Relaxed structures from a DFT study of B on O's site in GeO2 (P42/mnm)

They can include metastable forms and reference structures, such as a clean host or a free molecule. Learned potentials proposed many of the starting structures, and made any amorphous part.

A periodic cell (BGe78O155, charge +4, atomic moments summing to 0.7 μB), relaxed in r2SCAN:
234
Lattice="0 13.235 2.8701 -13.235 0 2.8701 8.8233 4.4117 11.4803" pbc="T T T"
O -5.277 0.867 1.428
Ge -2.282 2.281 1.441
O -0.863 5.262 1.443
O -0.888 0.919 1.489
O 1.375 1.295 2.825
O -11.783 1.07 2.876
O -7.455 1.4 2.853
O -3.081 1.367 2.868
O -5.758 3.083 2.865
O -1.365 3.078 2.867
Ge -4.429 4.438 2.868
Ge 0.002 4.399 2.867
O -3.074 5.756 2.862
O 1.349 5.75 2.857
O -1.355 7.453 2.859
Ge -0.045 8.782 2.868
O -1.347 11.835 2.874
O -9.614 0.895 4.294
Ge -10.973 2.238 4.34
Ge -6.583 2.245 4.321
Ge -2.24 2.239 4.311
Ge 2.209 2.204 4.322
O -12.388 3.492 4.267
O -7.975 3.548 4.297
O 0.855 3.53 4.289
O -3.569 3.568 4.297
O -9.688 5.252 4.297
O -5.272 5.275 4.308
O -0.851 5.265 4.296
Ge -11.025 6.611 4.301
Ge -6.596 6.61 4.303
Ge -2.208 6.598 4.299
Ge 2.212 6.605 4.298
O -7.946 7.954 4.282
O -3.541 7.961 4.299
O 0.879 7.994 4.289
O -9.649 9.661 4.333
O -5.252 9.675 4.306
O -0.872 9.675 4.291
Ge -6.587 10.996 4.303
Ge -2.25 10.992 4.319
O -3.55 12.381 4.301
O -1.357 3.075 5.737
O 3.07 3.064 5.742
Ge -8.803 4.427 5.745
Ge -4.403 4.421 5.742
Ge 0 4.409 5.732
O -7.472 5.768 5.736
O -3.063 5.757 5.735
O 1.346 5.764 5.729
O -10.159 7.472 5.735
O -5.759 7.476 5.74
O -1.345 7.464 5.726
O 3.067 7.49 5.723
Ge -8.757 8.752 5.732
Ge -4.401 8.796 5.737
Ge -0.029 8.802 5.731
O -7.472 10.164 5.734
O 1.287 10.235 5.705
O -5.783 11.903 5.734
O -1.315 11.888 5.702
O -10.334 12.123 5.746
Ge -4.413 13.245 5.738
O -10.166 3.07 5.757
O -5.752 3.08 5.752
O -3.063 10.17 5.753
O -11.907 10.254 5.754
Ge -8.618 13.273 5.809
Ge -0.074 13.305 5.817
O -9.622 9.681 7.135
O 3.532 9.705 7.133
Ge -6.61 2.208 7.182
Ge -2.213 2.209 7.166
O -7.956 3.556 7.175
O -3.549 3.558 7.175
O 0.86 3.555 7.166
O 5.291 3.564 7.186
O -9.676 5.269 7.173
O -5.261 5.272 7.176
O -0.858 5.271 7.168
O 3.554 5.274 7.172
Ge -6.597 6.602 7.181
Ge -2.2 6.612 7.164
Ge 2.207 6.621 7.164
O -7.947 7.952 7.184
O -3.542 7.957 7.174
O 0.871 7.989 7.155
O -5.252 9.669 7.166
O -0.86 9.687 7.162
Ge -10.943 10.88 7.203
Ge -6.577 10.99 7.177
Ge -2.203 11.032 7.183
Ge 2.185 11.057 7.173
O -7.971 12.33 7.203
O -3.547 12.384 7.162
O 0.841 12.402 7.171
O -5.282 14.096 7.168
O -0.883 14.129 7.209
O -10.251 11.944 8.544
O -5.742 3.067 8.618
O -1.346 3.067 8.603
O 3.07 3.064 8.612
Ge -8.816 4.411 8.613
Ge -4.404 4.411 8.6
Ge -0.001 4.412 8.591
Ge 4.404 4.416 8.609
O -7.474 5.763 8.612
O -3.061 5.757 8.604
O 1.331 5.766 8.604
O 5.763 5.762 8.616
O -5.757 7.481 8.613
O -1.332 7.468 8.598
O 3.053 7.482 8.6
Ge -8.795 8.8 8.622
Ge -4.399 8.816 8.606
Ge 0.003 8.834 8.598
Ge 4.378 8.845 8.597
O -7.476 10.163 8.601
O -3.062 10.172 8.608
O 1.337 10.193 8.594
O -5.76 11.886 8.602
O -1.349 11.897 8.606
O 3.054 11.909 8.591
Ge -4.412 13.237 8.607
Ge -0.01 13.246 8.636
Ge 4.415 13.248 8.614
Ge -8.808 13.261 8.629
O -7.462 14.588 8.601
O -3.08 14.593 8.606
O 1.344 14.582 8.61
O 0.869 3.54 10.024
O -5.273 5.287 10.03
O 3.536 5.271 10.05
Ge -6.629 6.629 10.042
Ge -2.202 6.621 10.009
Ge 2.183 6.616 10.032
Ge 6.563 6.67 10.037
O 0.866 7.98 10.035
O 5.238 7.988 10.039
O -5.279 9.686 10.026
O -0.855 9.691 10.036
O 3.531 9.702 10.028
Ge -6.623 11.033 10.037
Ge -2.211 11.032 10.045
Ge 2.2 11.054 10.032
O -7.989 12.368 10.035
O -3.555 12.378 10.043
O 0.852 12.384 10.048
O 5.266 12.381 10.041
O -9.688 14.096 10.04
O -5.276 14.092 10.041
O 3.554 14.1 10.043
Ge 2.207 15.446 10.047
O -3.529 3.585 10.065
O -0.878 5.238 10.064
O -7.974 7.969 10.058
O -3.547 7.97 10.052
O -0.869 14.1 10.053
Ge 0.024 4.348 11.436
Ge -4.429 4.47 11.437
O -1.295 7.482 11.435
Ge 4.398 4.412 11.477
Ge 8.56 4.447 11.535
O -3.073 5.817 11.494
O 1.283 5.763 11.513
O 5.774 5.753 11.478
O -5.76 7.476 11.483
O 3.048 7.481 11.457
O 7.465 7.476 11.476
Ge -4.446 8.856 11.458
Ge 0.036 8.869 11.464
Ge 4.381 8.859 11.463
O -7.494 10.174 11.465
O -3.068 10.161 11.482
O 1.353 10.193 11.475
O 5.748 10.17 11.47
O -5.771 11.887 11.472
O -1.349 11.884 11.482
O 3.065 11.898 11.47
O 7.467 11.868 11.481
Ge -4.421 13.233 11.473
Ge -0.007 13.24 11.48
Ge 4.404 13.236 11.473
O -7.474 14.59 11.478
O -3.078 14.593 11.476
O 1.346 14.582 11.479
O 5.766 14.588 11.465
Ge -2.214 6.834 12.829
O -5.255 5.28 12.914
Ge 2.231 6.654 12.894
O -3.601 7.976 12.928
O 0.852 7.971 12.911
O 5.229 7.992 12.9
O -5.288 9.687 12.908
O -0.876 9.663 12.914
O 3.537 9.694 12.907
Ge -6.64 11.034 12.9
Ge -2.215 11.036 12.911
Ge 2.216 11.048 12.907
Ge 6.593 11.022 12.907
O -3.565 12.372 12.912
O 0.865 12.38 12.904
O 5.273 12.383 12.905
O -5.281 14.088 12.914
O -0.868 14.087 12.921
O 3.561 14.095 12.916
O 7.971 14.097 12.918
Ge -2.206 15.441 12.881
Ge 2.219 15.425 12.907
Ge 6.586 15.414 12.895
Ge -6.604 15.452 12.912
O 5.279 16.795 12.919
O -1.117 5.131 12.997
B -2.232 4.404 13.658
O -1.364 7.444 14.329
Ge 0.033 8.86 14.345
O 1.356 10.185 14.343
O 3.071 11.89 14.347
Ge -4.452 13.199 14.338
Ge 0.022 13.214 14.327
Ge 4.413 13.219 14.345
O -3.11 14.575 14.311
O 5.752 14.579 14.344
Ge -4.446 8.858 14.358
O -3.072 10.172 14.351
O -1.346 11.89 14.351
O 1.336 14.592 14.356
O -1.328 16.238 14.36
O -5.697 16.299 14.388
O 3.046 16.305 14.356
Ge -2.2 15.241 15.707
O -3.531 12.41 15.789
O 0.812 16.792 15.807
O -3.307 16.912 15.819

A periodic cell (BGe32O63, charge +3), relaxed in r2SCAN:
96
Lattice="0 8.8233 -5.7402 8.8233 0 -5.7402 -8.8233 0 -5.7402" pbc="T T T"
O 0.914 8.024 -15.819
O -1.333 7.503 -14.389
O 3.041 7.473 -14.351
O 1.323 5.755 -14.348
Ge 4.376 8.813 -14.327
O 0.627 3.423 -13.006
O -0.864 5.301 -12.925
Ge -2.19 6.632 -12.913
Ge 2.195 6.608 -12.917
O -3.523 7.926 -12.924
O 5.224 7.938 -12.908
O 0.853 7.965 -12.925
O -1.421 3.128 -11.475
Ge -0.063 4.444 -11.471
Ge 4.461 4.452 -11.452
O 1.352 5.683 -11.502
O -3.067 5.751 -11.469
O 5.76 5.757 -11.472
O -5.749 7.467 -11.474
O -1.352 7.466 -11.471
O 3.036 7.461 -11.479
O 7.39 7.489 -11.52
Ge -4.348 8.745 -11.458
Ge 4.368 8.819 -11.479
O 3.097 3.12 -11.35
Ge -4.432 4.434 -11.447
O -0.754 0.914 -10.111
O 0.832 3.478 -10.09
Ge -2.225 6.598 -10.05
Ge 2.209 6.583 -10.05
O 0.86 7.919 -10.089
O 5.249 7.946 -10.069
Ge -2.221 2.213 -10.046
O -3.6 3.52 -10.026
O 5.266 3.557 -10.011
O -5.3 5.244 -10.012
O -0.848 5.284 -10.024
O 3.571 5.29 -10.025
Ge -6.607 6.595 -10.046
Ge 6.586 6.625 -10.034
O -3.561 7.955 -10.006
Ge 2.305 2.32 -9.878
Ge 8.743 4.492 -8.672
Ge -0.029 8.678 -8.712
Ge 0.018 0.024 -8.613
O -3.036 1.308 -8.626
O 5.77 1.315 -8.575
O 1.371 1.368 -8.589
O -1.361 3.061 -8.614
O 7.429 3.071 -8.619
Ge -4.427 4.389 -8.588
Ge -0.016 4.396 -8.602
Ge 4.426 4.466 -8.588
O -3.078 5.728 -8.624
O 1.335 5.749 -8.61
O 5.779 5.766 -8.601
O -1.393 7.48 -8.575
O 3.04 7.482 -8.608
Ge 4.448 8.773 -8.635
O -5.799 3.014 -8.531
O 3.085 3.125 -8.501
O -5.168 0.759 -7.162
O -0.854 0.866 -7.191
O 3.539 0.876 -7.157
Ge -2.208 2.192 -7.173
Ge 6.498 2.299 -7.167
O -3.589 3.513 -7.154
O 0.845 3.551 -7.173
O 5.224 3.588 -7.151
O -5.273 5.252 -7.159
O -0.881 5.274 -7.182
O 3.559 5.296 -7.151
Ge -2.276 6.571 -7.194
Ge 2.224 6.598 -7.173
O 0.856 8.024 -7.175
Ge 2.188 2.213 -7.106
Ge -6.269 2.117 -6.982
Ge -0.016 0.002 -5.766
O 5.8 1.304 -5.754
Ge -0.02 4.41 -5.76
O -3.08 1.329 -5.734
O 1.323 1.353 -5.701
O -1.361 3.054 -5.735
O 3.048 3.081 -5.702
O 1.315 5.791 -5.747
Ge -0.099 8.648 -5.717
O -0.891 5.312 -4.352
O -0.927 0.79 -4.32
O -5.319 0.866 -4.33
O 3.517 0.858 -4.27
Ge -2.227 2.188 -4.307
Ge 2.185 2.245 -4.286
O 0.838 3.595 -4.304
O 1.072 1.42 -2.944
B 0.59 1.99 -1.695
O -0.566 1.132 -1.361

A periodic cell (BGe78O155, charge +3), relaxed in r2SCAN:
234
Lattice="0 13.235 2.8701 -13.235 0 2.8701 8.8233 4.4117 11.4803" pbc="T T T"
O -5.242 0.86 1.429
O -0.75 0.905 1.368
Ge -2.214 2.22 1.428
O -0.844 5.271 1.451
O -7.462 1.33 2.878
O -3.026 1.325 2.851
O 1.383 1.38 2.875
O -5.76 3.064 2.866
O -1.333 3.054 2.854
Ge -4.405 4.408 2.872
Ge 0.003 4.399 2.882
Ge -8.737 4.485 2.9
O -7.436 5.784 2.876
O -3.057 5.751 2.866
O -5.747 7.482 2.869
O -1.345 7.472 2.868
Ge -4.406 8.802 2.871
Ge 0.001 8.809 2.868
O -3.067 10.147 2.88
Ge -0.088 13.049 2.891
O -10.102 3.124 2.993
O -12.384 3.482 4.248
O -9.731 0.862 4.256
Ge -6.599 2.205 4.308
Ge -2.2 2.203 4.304
O -3.546 3.541 4.296
O 0.863 3.544 4.31
O -7.931 3.575 4.33
O -9.651 5.286 4.328
O -5.257 5.268 4.306
O -0.852 5.262 4.305
Ge -11.023 6.606 4.31
Ge -6.576 6.634 4.317
Ge -2.196 6.608 4.306
Ge 2.21 6.613 4.311
O -7.949 7.95 4.307
O -3.54 7.955 4.305
O 0.861 7.964 4.301
O -9.666 9.654 4.304
O -5.248 9.67 4.309
O -0.854 9.692 4.294
Ge -6.586 10.991 4.308
Ge -2.231 10.998 4.326
O -3.547 12.365 4.3
O 0.929 12.438 4.269
Ge 2.209 2.215 4.371
Ge -10.91 2.329 4.456
O -7.495 1.355 5.729
O -5.746 3.054 5.743
O -1.341 3.06 5.737
Ge -4.398 4.404 5.734
Ge 0 4.411 5.746
O -11.873 5.726 5.732
O -7.442 5.78 5.748
O -3.056 5.751 5.739
O 1.351 5.752 5.743
O -10.174 7.472 5.744
O -1.341 7.474 5.739
O 3.059 7.478 5.745
Ge -8.803 8.799 5.744
Ge -4.391 8.809 5.741
Ge 0.001 8.821 5.738
O -11.896 10.191 5.73
O -7.466 10.159 5.748
O 1.338 10.192 5.722
O -10.143 11.872 5.731
O -5.753 11.88 5.746
O -1.326 11.906 5.708
Ge -4.402 13.225 5.742
Ge 0.023 13.259 5.739
O -10.123 3.119 5.84
O 3.07 3.076 5.774
Ge -8.762 4.46 5.773
O -5.737 7.483 5.751
O -3.055 10.166 5.755
Ge -8.729 13.151 5.754
Ge -6.613 2.199 7.171
O -3.541 3.55 7.169
O -7.938 3.567 7.195
O 0.855 3.556 7.183
O 5.283 3.556 7.185
O -9.659 5.291 7.193
O -5.264 5.271 7.164
O -0.865 5.271 7.179
O 3.572 5.282 7.194
Ge -6.595 6.627 7.189
Ge -2.203 6.612 7.173
Ge 2.201 6.617 7.178
O -7.953 7.957 7.183
O -3.538 7.958 7.175
O 0.858 7.967 7.176
O -9.672 9.664 7.17
O -5.256 9.671 7.17
O -0.853 9.689 7.171
O 3.54 9.692 7.157
Ge -10.991 10.999 7.168
Ge -6.595 11.005 7.182
Ge -2.186 11.039 7.176
Ge 2.197 11.036 7.167
O -7.961 12.367 7.208
O -3.536 12.375 7.172
O 0.868 12.394 7.162
O -5.253 14.094 7.17
O -0.841 14.104 7.162
O -5.744 3.046 8.606
O -1.339 3.054 8.61
O 3.066 3.059 8.62
Ge -8.815 4.419 8.624
Ge -4.413 4.412 8.578
Ge -0.016 4.419 8.609
Ge 4.408 4.399 8.618
O -7.474 5.765 8.612
O -3.07 5.768 8.626
O 1.339 5.758 8.62
O -5.74 7.468 8.626
O -1.342 7.477 8.616
O 3.051 7.485 8.612
Ge -8.819 8.809 8.612
Ge -4.396 8.825 8.592
Ge 0.004 8.827 8.611
Ge 4.374 8.855 8.593
O -7.482 10.169 8.608
O -3.054 10.173 8.605
O 1.338 10.176 8.605
O -10.176 11.899 8.597
O -5.762 11.893 8.604
O -1.334 11.886 8.61
O 3.054 11.893 8.601
Ge -8.841 13.246 8.618
Ge -4.403 13.229 8.609
Ge -0.002 13.235 8.61
Ge 4.395 13.239 8.61
O -3.053 14.572 8.605
O 1.342 14.581 8.632
O 5.814 5.721 8.65
O -3.526 3.526 10.004
O 0.868 3.534 10.019
O -5.321 5.201 10.03
Ge -6.631 6.605 10.041
Ge 2.206 6.62 10.046
Ge -2.206 6.653 10.039
Ge 6.506 6.728 10.046
O 5.209 7.999 10.044
O -5.292 9.712 10
O 3.536 9.701 10.043
Ge -2.204 11.024 10.044
Ge 2.194 11.037 10.035
Ge -6.645 11.057 10.035
O -7.983 12.387 10.043
O -3.553 12.362 10.047
O 0.855 12.371 10.043
O 5.255 12.378 10.04
O -9.694 14.106 10.047
O -5.269 14.087 10.038
O -0.857 14.087 10.046
O 3.546 14.096 10.046
Ge -2.2 15.433 10.041
O -0.891 5.257 10.087
O 3.575 5.28 10.052
O -7.981 7.956 10.058
O -3.554 8.001 10.051
O 0.845 7.956 10.057
O -0.871 9.66 10.059
Ge 2.197 15.445 10.066
Ge -4.424 4.267 11.384
O -3.316 5.832 11.399
Ge -4.484 8.912 11.422
Ge 0.069 4.348 11.451
Ge 4.41 4.39 11.476
O 1.363 5.74 11.48
O 5.829 5.718 11.454
O -1.357 7.433 11.539
O -5.799 7.49 11.466
O 3.052 7.486 11.484
O 7.419 7.541 11.478
Ge 0.019 8.836 11.489
Ge 4.378 8.856 11.491
O -3.064 10.146 11.494
O -7.484 10.175 11.473
O 1.354 10.169 11.487
O 5.76 10.168 11.481
O -5.77 11.894 11.475
O -1.346 11.872 11.481
O 3.061 11.889 11.473
Ge -4.413 13.233 11.475
Ge 0 13.226 11.475
Ge 4.394 13.225 11.473
O -7.485 14.577 11.469
O -3.054 14.565 11.476
O 1.35 14.568 11.488
O 5.755 14.564 11.453
B -3.775 6.402 12.664
O -3.774 7.842 12.82
O -0.735 5.166 12.926
Ge 2.223 6.606 12.917
O 0.835 7.937 12.936
O 5.251 7.955 12.905
O -5.283 9.715 12.906
O -0.851 9.664 12.934
O 3.551 9.693 12.928
Ge -2.203 11.026 12.914
Ge 2.219 11.046 12.908
Ge 6.607 11.036 12.918
Ge -6.644 11.054 12.91
O -3.556 12.368 12.917
O 0.858 12.361 12.911
O 5.272 12.377 12.907
O -5.266 14.1 12.919
O -0.852 14.07 12.923
O 3.569 14.088 12.916
O 7.965 14.092 12.914
Ge -6.63 15.429 12.888
Ge -2.177 15.406 12.904
Ge 2.22 15.415 12.918
Ge 6.56 15.369 12.901
O 5.264 16.758 12.914
O -4.94 5.548 12.998
Ge -1.816 6.548 13.088
O -3.051 10.109 14.333
Ge -4.413 13.226 14.346
O 1.362 14.559 14.348
O 3.071 16.285 14.347
O 7.409 16.287 14.318
Ge -4.467 8.869 14.352
O -5.764 11.884 14.352
O -1.351 11.866 14.353
Ge 0.019 13.212 14.351
O -3.072 14.597 14.355
O -5.785 16.296 14.385
O -1.342 16.292 14.351
O -3.552 12.364 15.778
Ge -2.159 15.399 15.781
O 0.906 16.735 15.776
O -3.533 16.841 15.789

A periodic cell (BGe32O63, charge +4, atomic moments summing to 0.7 μB), relaxed in r2SCAN:
96
Lattice="0 8.8233 -5.7402 8.8233 0 -5.7402 -8.8233 0 -5.7402" pbc="T T T"
O 0.926 7.967 -15.802
O -1.326 7.502 -14.397
Ge 0.059 8.785 -14.334
Ge 4.4 8.771 -14.307
O -0.843 5.341 -12.952
Ge -2.199 6.768 -12.979
Ge 2.251 6.573 -12.919
O -3.585 7.937 -12.896
O 0.857 7.866 -12.887
O 5.266 7.89 -12.897
O 0.958 3.53 -12.73
O -1.319 2.884 -11.461
O 2.885 3.268 -11.46
B 1.493 4.1 -11.463
Ge -1.384 4.597 -11.462
O 1.497 5.522 -11.462
O -2.909 5.637 -11.461
O -5.714 7.429 -11.461
O 3.045 7.418 -11.462
O -1.372 7.482 -11.462
Ge 4.405 8.736 -11.462
Ge -4.397 8.808 -11.462
Ge 0.038 8.793 -11.462
O 0.958 3.528 -10.194
O -0.761 0.836 -10.069
O -3.469 3.519 -10.062
Ge -2.223 2.041 -9.997
O 5.282 3.488 -10.028
O -5.213 5.23 -10.038
O -0.843 5.34 -9.972
O 3.626 5.253 -10.009
Ge 6.625 6.537 -10.019
Ge -6.58 6.563 -10.04
Ge 2.251 6.573 -10.005
O -3.585 7.938 -10.028
O 0.856 7.865 -10.037
O 5.265 7.89 -10.025
Ge 2.275 2.153 -9.942
Ge -2.2 6.766 -9.946
O -3.047 1.271 -8.565
O 1.367 1.31 -8.58
O -5.719 3.029 -8.621
O -1.299 3.005 -8.646
O 3.107 3.031 -8.559
Ge -8.777 4.359 -8.573
Ge -4.358 4.372 -8.601
Ge 0.047 4.358 -8.611
Ge 4.467 4.375 -8.582
O -7.439 5.693 -8.587
O -3.034 5.739 -8.617
O 1.386 5.69 -8.597
O 5.791 5.739 -8.567
O -5.76 7.448 -8.61
O 3.062 7.449 -8.573
Ge 0.058 8.783 -8.59
Ge 4.399 8.772 -8.615
O 7.525 3.005 -8.537
O -1.328 7.502 -8.528
O -0.819 0.812 -7.169
O 3.568 0.814 -7.151
Ge 6.601 2.042 -7.185
Ge -6.554 2.147 -7.237
Ge -2.155 2.165 -7.151
O -3.542 3.488 -7.154
O 0.884 3.5 -7.173
O -0.829 5.22 -7.179
O -5.199 5.252 -7.174
Ge -2.198 6.536 -7.166
O -5.261 0.846 -7.129
Ge 2.216 2.155 -7.142
O 5.356 3.521 -7.12
O 3.612 5.231 -7.145
Ge 2.243 6.563 -7.143
O 0.923 7.964 -7.122
O 5.774 1.234 -5.721
O -3.026 1.296 -5.721
O 1.37 1.29 -5.721
O -1.315 3.028 -5.721
O 3.069 2.998 -5.721
Ge 4.338 4.307 -5.721
Ge -4.313 4.429 -5.721
Ge 0.02 4.372 -5.721
O -3.007 5.696 -5.722
O 1.374 5.71 -5.721
O -1.375 7.378 -5.722
Ge -0.1 8.621 -5.722
O -5.263 0.847 -4.314
O -0.82 0.811 -4.274
O 3.568 0.815 -4.292
Ge -2.155 2.165 -4.291
Ge 2.215 2.155 -4.3
O 0.883 3.501 -4.269
O -0.83 5.22 -4.264
O -3.047 1.271 -2.877
O 1.366 1.307 -2.865
O -0.762 0.835 -1.374

A periodic cell (BGe32O63, charge +4, atomic moments summing to 0.7 μB), relaxed in r2SCAN:
96
Lattice="0 8.8233 -5.7402 8.8233 0 -5.7402 -8.8233 0 -5.7402" pbc="T T T"
O 0.932 8.008 -15.793
Ge 0.012 4.611 -14.419
O -1.304 7.473 -14.359
Ge 4.399 8.798 -14.317
O 0.769 3.26 -12.88
O -0.828 5.231 -12.918
Ge -2.191 6.645 -12.902
Ge 2.239 6.614 -12.887
O -3.534 7.963 -12.905
O 0.89 7.958 -12.907
O 5.27 7.96 -12.89
O -1.406 3.083 -11.46
O 1.37 5.672 -11.493
O -3.044 5.754 -11.477
O 5.771 5.771 -11.451
O 3.069 7.439 -11.45
O -5.723 7.462 -11.477
O -1.315 7.452 -11.467
O 7.429 7.489 -11.493
Ge 0.019 8.815 -11.495
Ge 4.365 8.8 -11.454
O 3.124 3.092 -11.395
Ge -4.405 4.439 -11.441
Ge -0.047 4.418 -11.43
Ge -4.368 8.774 -11.446
O -0.767 0.898 -10.081
O 0.844 3.495 -10.062
O 0.908 7.925 -10.074
Ge -2.208 2.211 -9.999
Ge 2.275 2.248 -9.953
O -3.558 3.543 -10.02
O 5.367 3.553 -9.981
O 3.592 5.25 -10.027
O -5.266 5.26 -10.013
O -0.853 5.27 -10.011
Ge -6.56 6.619 -10.048
Ge -2.21 6.603 -10.048
Ge 2.231 6.551 -10.031
Ge 6.585 6.64 -10.013
O -3.524 7.97 -10.004
O 5.253 7.96 -10.035
Ge 0.017 8.618 -8.669
Ge 0.04 0.013 -8.595
O -3.054 1.324 -8.592
O 5.804 1.345 -8.567
O 1.376 1.354 -8.582
O -1.332 3.047 -8.586
O -5.761 3.058 -8.588
O 3.101 3.077 -8.559
Ge -4.375 4.422 -8.586
Ge 0.001 4.392 -8.588
Ge 4.431 4.432 -8.593
O -7.435 5.774 -8.592
O -3.058 5.755 -8.607
O 1.339 5.753 -8.591
O 5.785 5.763 -8.579
O -5.745 7.464 -8.593
O -1.361 7.455 -8.568
O 3.06 7.458 -8.594
Ge 4.424 8.792 -8.603
O -0.843 0.845 -7.172
Ge -2.184 2.184 -7.157
O 0.876 3.555 -7.163
O 5.279 3.593 -7.159
O -0.869 5.258 -7.161
O 3.573 5.261 -7.153
Ge -2.244 6.576 -7.167
Ge 2.248 6.577 -7.16
O -5.276 0.794 -7.143
O 3.565 0.867 -7.149
Ge -6.351 2.235 -7.097
Ge 2.214 2.209 -7.136
Ge 6.431 2.218 -7.077
O -3.542 3.527 -7.15
O -5.252 5.241 -7.149
O 0.892 8.035 -7.14
Ge 0.005 4.403 -5.753
O -3.069 1.327 -5.731
O 5.753 1.297 -5.674
O 1.338 1.369 -5.698
O -1.313 3.02 -5.701
O 3.091 3.074 -5.725
Ge -4.322 4.43 -5.708
O 1.336 5.788 -5.726
Ge -0.063 8.68 -5.693
O -5.273 0.845 -4.301
O -0.86 0.78 -4.279
Ge -2.199 2.131 -4.316
Ge 2.225 2.255 -4.319
O 0.884 3.613 -4.278
O -0.896 5.286 -4.338
O 3.491 0.843 -4.25
O 1.116 1.461 -2.811
O -1.074 2.916 -2.772
B 0.036 2.187 -2.104
O -0.688 1.083 -1.409

A periodic cell (BGe32O63, charge +5), relaxed in HSE06:
96
Lattice="0 8.8233 -5.7402 8.8233 0 -5.7402 -8.8233 0 -5.7402" pbc="T T T"
O 1.288 5.81 -14.373
O 2.965 7.495 -14.401
O -1.307 7.481 -14.333
O 0.822 3.555 -12.906
O -0.861 5.247 -12.896
Ge -2.182 6.584 -12.878
Ge 2.163 6.637 -12.906
O -3.613 7.994 -12.865
O 0.809 7.996 -12.888
O 5.275 7.952 -12.902
B -6.699 8.768 -12.122
O -1.35 3.001 -11.455
Ge -4.365 4.368 -11.48
Ge -0.02 4.403 -11.453
Ge 4.41 4.465 -11.465
O -3.056 5.758 -11.461
O 1.323 5.758 -11.479
O 5.778 5.79 -11.47
O -1.36 7.473 -11.45
O 3.045 7.459 -11.485
O -5.95 7.668 -11.452
Ge 4.395 8.793 -11.469
O 0.83 3.458 -10.054
O -5.188 5.26 -10.057
Ge 2.191 6.604 -10.066
O -0.854 0.791 -9.952
Ge -2.302 2.233 -10.012
Ge 2.229 2.193 -9.98
O -3.551 3.567 -10.024
O 5.234 3.569 -10.045
O -0.857 5.219 -10.021
O 3.53 5.248 -10.042
Ge -6.499 6.41 -9.998
Ge -2.158 6.592 -10.022
Ge 6.603 6.586 -10.003
O -3.552 7.933 -9.993
O 5.29 7.944 -10.041
O 0.872 7.985 -10.011
O -5.704 3.084 -8.656
Ge 4.419 0.01 -8.569
O -3.142 1.345 -8.55
O 1.335 1.269 -8.603
O 5.75 1.368 -8.593
O -1.381 3.01 -8.591
O 3.043 3.046 -8.578
O 7.446 3.079 -8.593
Ge -0.023 4.343 -8.597
Ge -4.352 4.436 -8.575
Ge 4.408 4.406 -8.62
Ge 8.763 4.413 -8.62
O 1.314 5.714 -8.637
O -3.035 5.759 -8.599
O 5.749 5.783 -8.572
O 3.059 7.396 -8.588
O -1.281 7.463 -8.563
Ge 4.411 8.728 -8.632
Ge -0.137 0.119 -8.408
Ge -6.606 2.433 -7.281
O 3.552 0.834 -7.152
Ge 6.555 2.256 -7.169
O 0.855 3.542 -7.156
O 5.255 3.561 -7.176
O -0.845 5.247 -7.158
O -5.298 5.261 -7.185
Ge 2.193 6.399 -7.238
Ge -2.195 6.591 -7.178
O -0.931 0.899 -7.055
Ge -2.256 2.25 -7.142
Ge 2.21 2.184 -7.143
O -3.586 3.572 -7.138
O 3.568 5.244 -7.141
O 1.047 8.072 -7.124
O -5.612 0.709 -7.032
Ge 8.456 0.138 -5.773
Ge -0.004 0.001 -5.675
O 1.342 1.347 -5.722
O 5.793 1.307 -5.714
O -3.1 1.402 -5.717
O -5.841 2.988 -5.744
O 3.081 3.047 -5.724
O -1.389 3.071 -5.713
Ge -0.045 4.365 -5.724
O 1.344 5.82 -5.697
O -1.262 7.447 -5.706
Ge -4.243 0.033 -5.637
O -7.478 0.895 -5.59
O 3.543 0.805 -4.267
O -5.235 0.864 -4.278
O -0.874 0.868 -4.288
Ge -2.219 2.24 -4.271
Ge 2.208 2.195 -4.325
O 0.86 3.582 -4.293
O -0.878 5.272 -4.303
Ge 0.003 0.043 -2.911
O 1.34 1.416 -2.847
O -0.877 0.9 -1.499
